Relaxed structures: Ag3CuIn4

Biaxial strain was applied to Ag3CuIn4 in the (001) plane. Positive strain is tensile. Indices refer to the conventional cell of the ordered crystal (Pmm2). The atoms and the rest of the lattice relaxed, so that the only stress is the imposed one.

Ag3CuIn4 (Pmm2), unstable to distortion according to a learned potential, relaxed in PBE (VASP):
{"group": "Pmm2", "cell": {"a": 3.199, "b": 8.751, "c": 6.089}, "sites": [["Ag", "1a", 0, 0, 0.7733], ["Ag", "1b", 0, 0.5, 0.1014], ["Ag", "1c", 0.5, 0, 0.3757], ["Cu", "1d", 0.5, 0.5, 0.7313], ["In", "2g", 0, 0.2919, 0.5015], ["In", "2h", 0.5, 0.2276, 0.0077]]}

Ag3CuIn4 (Pmm2), -0.75% biaxial strain in the (001) plane, relaxed in r2SCAN (VASP):
{"group": "Pmm2", "cell": {"a": 3.118, "b": 8.707, "c": 5.982}, "sites": [["Ag", "1a", 0, 0, 0.7863], ["Ag", "1b", 0, 0.5, 0.0963], ["Ag", "1c", 0.5, 0, 0.3805], ["Cu", "1d", 0.5, 0.5, 0.7181], ["In", "2g", 0, 0.2875, 0.5005], ["In", "2h", 0.5, 0.2311, 0.0089]]}

Ag3CuIn4 (Pmm2), -0.75% biaxial strain in the (001) plane, relaxed in PBE (VASP):
{"group": "Pmm2", "cell": {"a": 3.173, "b": 8.701, "c": 6.152}, "sites": [["Ag", "1a", 0, 0, 0.769], ["Ag", "1b", 0, 0.5, 0.1022], ["Ag", "1c", 0.5, 0, 0.3754], ["Cu", "1d", 0.5, 0.5, 0.7346], ["In", "2g", 0, 0.2931, 0.501], ["In", "2h", 0.5, 0.2258, 0.0084]]}

Ag3CuIn4 (Pmm2), +0.75% biaxial strain in the (001) plane, relaxed in r2SCAN (VASP):
{"group": "Pmm2", "cell": {"a": 3.166, "b": 8.838, "c": 5.831}, "sites": [["Ag", "1a", 0, 0, 0.7946], ["Ag", "1b", 0, 0.5, 0.0994], ["Ag", "1c", 0.5, 0, 0.3762], ["Cu", "1d", 0.5, 0.5, 0.7115], ["In", "2g", 0, 0.284, 0.5029], ["In", "2h", 0.5, 0.2351, 0.0063]]}

Ag3CuIn4 (Pmm2), +0.75% biaxial strain in the (001) plane, relaxed in PBE (VASP):
{"group": "Pmm2", "cell": {"a": 3.221, "b": 8.833, "c": 6.006}, "sites": [["Ag", "1a", 0, 0, 0.7799], ["Ag", "1b", 0, 0.5, 0.1003], ["Ag", "1c", 0.5, 0, 0.3759], ["Cu", "1d", 0.5, 0.5, 0.7252], ["In", "2g", 0, 0.2895, 0.5021], ["In", "2h", 0.5, 0.2301, 0.0072]]}

Ag3CuIn4 (Pmm2), +1.5% biaxial strain in the (001) plane, relaxed in r2SCAN (VASP):
{"group": "Pmm2", "cell": {"a": 3.189, "b": 8.904, "c": 5.744}, "sites": [["Ag", "1a", 0, 0, 0.7986], ["Ag", "1b", 0, 0.5, 0.1021], ["Ag", "1c", 0.5, 0, 0.3719], ["Cu", "1d", 0.5, 0.5, 0.7086], ["In", "2g", 0, 0.2821, 0.5043], ["In", "2h", 0.5, 0.2369, 0.0051]]}

Ag3CuIn4 (Pmm2), +1.5% biaxial strain in the (001) plane, relaxed in PBE (VASP):
{"group": "Pmm2", "cell": {"a": 3.245, "b": 8.899, "c": 5.942}, "sites": [["Ag", "1a", 0, 0, 0.7835], ["Ag", "1b", 0, 0.5, 0.1003], ["Ag", "1c", 0.5, 0, 0.3751], ["Cu", "1d", 0.5, 0.5, 0.7223], ["In", "2g", 0, 0.2882, 0.5027], ["In", "2h", 0.5, 0.2315, 0.0067]]}

Ag3CuIn4 (Pmm2), +1.5% biaxial strain in the (001) plane, other dimensions held, relaxed in r2SCAN (VASP):
{"group": "Pmm2", "cell": {"a": 3.189, "b": 8.904, "c": 5.914}, "sites": [["Ag", "1a", 0, 0, 0.7938], ["Ag", "1b", 0, 0.5, 0.0919], ["Ag", "1c", 0.5, 0, 0.3824], ["Cu", "1d", 0.5, 0.5, 0.7116], ["In", "2g", 0, 0.2857, 0.5022], ["In", "2h", 0.5, 0.2338, 0.0079]]}

Ag3CuIn4 (Pmm2), +1.5% biaxial strain in the (001) plane, other dimensions held, relaxed in PBE (VASP):
{"group": "Pmm2", "cell": {"a": 3.245, "b": 8.899, "c": 6.076}, "sites": [["Ag", "1a", 0, 0, 0.7773], ["Ag", "1b", 0, 0.5, 0.0967], ["Ag", "1c", 0.5, 0, 0.3784], ["Cu", "1d", 0.5, 0.5, 0.7276], ["In", "2g", 0, 0.2912, 0.5022], ["In", "2h", 0.5, 0.2289, 0.0078]]}
